Relaxed structures: Nb3Ni2Al7

In Nb3Ni2Al7, every Ni atom was replaced by Ru or Pt. Each began in the structure of Nb3Ni2Al7, and the atoms and the lattice relaxed within its symmetry.

Nb3Pt2Al7 (Fmmm), held on the lattice of Nb3Ni2Al7, relaxed in PBEsol (VASP):
{"group": "Fmmm", "cell": {"a": 5.395, "b": 8.206, "c": 16.219}, "sites": [["Al", "4a", 0, 0, 0], ["Al", "8f", 0.25, 0.25, 0.25], ["Al", "16j", 0.25, 0.25, 0.0837], ["Nb", "4b", 0, 0, 0.5], ["Nb", "8i", 0, 0, 0.1627], ["Pt", "8i", 0, 0, 0.3293]]}
